Relaxed structures: Y2Sc3N5

Films of Y2Sc3N5 with (010) faces were cut to different thicknesses. Each has the bulk's composition, and bare surfaces. The in-plane lattice was held at the bulk's, and all atoms relaxed.

Y2Sc3N5 (Immm), relaxed in PBE (VASP):
{"group": "Immm", "cell": {"a": 3.307, "b": 4.698, "c": 16.565}, "sites": [["N", "2d", 0, 0.5, 0], ["N", "4j", 0, 0.5, 0.207], ["N", "4j", 0, 0.5, 0.4007], ["Sc", "2a", 0, 0, 0], ["Sc", "4i", 0, 0, 0.2013], ["Y", "4i", 0, 0, 0.3982]]}

The (010) surface of Y2Sc3N5 (Immm), 4.7 Å film, relaxed in PBE (VASP):
20
Lattice="16.5646 0 0 0 3.3073 0 0 0 15.3491" pbc="T T F"
N 0 0 6.338
Y 1.746 1.654 6.279
Y 14.818 1.654 6.279
N 3.459 0 6.531
N 13.106 0 6.531
Sc 5.068 1.654 6.719
Sc 11.496 1.654 6.719
N 6.663 0 6.809
N 9.902 0 6.809
Sc 8.282 1.654 6.881
Sc 0 0 8.468
N 1.62 1.654 8.54
N 14.945 1.654 8.54
Sc 3.214 0 8.631
Sc 13.351 0 8.631
N 4.823 1.654 8.819
N 11.741 1.654 8.819
N 8.282 1.654 9.011
Y 6.536 0 9.07
Y 10.029 0 9.07

The (010) surface of Y2Sc3N5 (Immm), 7.0 Å film, relaxed in PBE (VASP):
30
Lattice="16.5646 0 0 0 3.3073 0 0 0 17.6981" pbc="T T F"
N 6.657 0 6.528
N 9.907 0 6.528
Y 1.713 1.654 6.538
Y 14.852 1.654 6.538
N 0 0 6.612
N 3.451 0 6.616
N 13.114 0 6.616
Sc 5.011 1.654 6.623
Sc 8.282 1.654 6.561
Sc 11.554 1.654 6.623
Sc 0 0 8.849
Sc 3.345 0 8.849
Y 6.624 0 8.849
Y 9.941 0 8.849
Sc 13.22 0 8.849
N 1.671 1.654 8.849
N 4.907 1.654 8.849
N 8.282 1.654 8.849
N 11.658 1.654 8.849
N 14.894 1.654 8.849
N 0 0 11.086
N 3.451 0 11.082
N 13.114 0 11.082
Sc 5.011 1.654 11.075
Sc 8.282 1.654 11.137
Sc 11.554 1.654 11.075
N 6.657 0 11.17
N 9.907 0 11.17
Y 1.713 1.654 11.16
Y 14.852 1.654 11.16

The (010) surface of Y2Sc3N5 (Immm), 9.4 Å film, relaxed in PBE (VASP):
40
Lattice="16.5646 0 0 0 3.3073 0 0 0 20.0472" pbc="T T F"
Y 1.742 1.654 6.431
Y 14.822 1.654 6.431
N 0 0 6.511
N 3.462 0 6.595
N 6.66 0 6.624
N 9.904 0 6.624
N 13.102 0 6.595
Sc 5.06 1.654 6.662
Sc 8.282 1.654 6.684
Sc 11.505 1.654 6.662
Sc 0 0 8.682
N 1.656 1.654 8.717
N 14.909 1.654 8.717
Sc 3.349 0 8.782
Sc 13.216 0 8.782
N 4.886 1.654 8.861
N 8.282 1.654 8.919
N 11.679 1.654 8.861
Y 6.613 0 8.97
Y 9.952 0 8.97
N 0 0 11.128
Y 1.67 1.654 11.077
Y 14.895 1.654 11.077
N 3.396 0 11.186
N 13.168 0 11.186
N 6.627 0 11.33
N 9.938 0 11.33
Sc 4.933 1.654 11.265
Sc 11.631 1.654 11.265
Sc 8.282 1.654 11.365
Sc 0 0 13.363
Sc 3.222 0 13.385
Sc 13.342 0 13.385
N 1.622 1.654 13.424
N 14.943 1.654 13.424
N 4.82 1.654 13.452
N 8.282 1.654 13.536
N 11.745 1.654 13.452
Y 6.54 0 13.617
Y 10.025 0 13.617
